Relaxed structures: Ba2Ag2S2Se

In Ba2Ag2S2Se, every S atom was replaced by O or Te. Each began in the structure of Ba2Ag2S2Se, and the atoms and the lattice relaxed within its symmetry.

Ba2Ag2S2Se (C2/m), relaxed in r2SCAN (VASP):
{"group": "C2/m", "cell": {"a": 14.882, "b": 4.458, "c": 6.31, "beta": 107.48}, "sites": [["Ag", "4i", 0.0926, 0, 0.6892], ["Ba", "4i", 0.1595, 0.5, 0.1928], ["S", "4i", 0.1754, 0.5, 0.6965], ["Se", "2a", 0, 0, 0]]}

Ba2Ag2S2Se (C2/m), relaxed in PBEsol (VASP):
{"group": "C2/m", "cell": {"a": 14.639, "b": 4.387, "c": 6.215, "beta": 107.22}, "sites": [["Ag", "4i", 0.0935, 0, 0.6908], ["Ba", "4i", 0.1595, 0.5, 0.1943], ["S", "4i", 0.1755, 0.5, 0.698], ["Se", "2a", 0, 0, 0]]}

Ba2Ag2S2Se (C2/m), relaxed in OFR2 (VASP):
{"group": "C2/m", "cell": {"a": 14.682, "b": 4.411, "c": 6.22, "beta": 107.42}, "sites": [["Ag", "4i", 0.0922, 0, 0.6874], ["Ba", "4i", 0.1593, 0.5, 0.193], ["S", "4i", 0.1762, 0.5, 0.6975], ["Se", "2a", 0, 0, 0]]}

Ba2Ag2S2Se (C2/m), relaxed in vdW-DF-cx (SIESTA):
{"group": "C2/m", "cell": {"a": 14.612, "b": 4.442, "c": 6.203, "beta": 107.62}, "sites": [["Ag", "4i", 0.0914, 0, 0.6792], ["Ba", "4i", 0.1591, 0.5, 0.1934], ["S", "4i", 0.1767, 0.5, 0.6986], ["Se", "2a", 0, 0, 0]]}

Ba2Ag2O2Se (Immm), unstable to distortion according to a learned potential, relaxed in PBEsol (VASP):
{"group": "Immm", "cell": {"a": 3.983, "b": 5.133, "c": 14.333}, "sites": [["Ag", "4j", 0, 0.5, 0.0953], ["Ba", "4j", 0, 0.5, 0.3244], ["O", "4i", 0, 0, 0.3065], ["Se", "2a", 0, 0, 0]]}

Ba2Ag2O2Se (Immm), unstable to distortion according to a learned potential, relaxed in OFR2 (VASP):
{"group": "Immm", "cell": {"a": 3.992, "b": 5.149, "c": 14.348}, "sites": [["Ag", "4j", 0, 0.5, 0.0955], ["Ba", "4j", 0, 0.5, 0.3245], ["O", "4i", 0, 0, 0.3064], ["Se", "2a", 0, 0, 0]]}

Ba2Ag2Te2Se (C2/m), relaxed in PBEsol (VASP):
{"group": "C2/m", "cell": {"a": 14.855, "b": 4.71, "c": 6.955, "beta": 111.23}, "sites": [["Ag", "4i", 0.0749, 0, 0.7096], ["Ba", "4i", 0.1552, 0.5, 0.1743], ["Se", "2a", 0, 0, 0], ["Te", "4i", 0.16, 0.5, 0.6733]]}

Ba2Ag2Te2Se (C2/m), relaxed in OFR2 (VASP):
{"group": "C2/m", "cell": {"a": 14.931, "b": 4.72, "c": 6.958, "beta": 111.24}, "sites": [["Ag", "4i", 0.0749, 0, 0.7082], ["Ba", "4i", 0.1549, 0.5, 0.1745], ["Se", "2a", 0, 0, 0], ["Te", "4i", 0.1609, 0.5, 0.6739]]}

Ba2Ag2Te2Se (C2/m), relaxed in vdW-DF-cx (SIESTA):
{"group": "C2/m", "cell": {"a": 14.974, "b": 4.713, "c": 6.991, "beta": 113.42}, "sites": [["Ag", "4i", 0.0701, 0, 0.7072], ["Ba", "4i", 0.1582, 0.5, 0.1684], ["Se", "2a", 0, 0, 0], ["Te", "4i", 0.1567, 0.5, 0.6616]]}
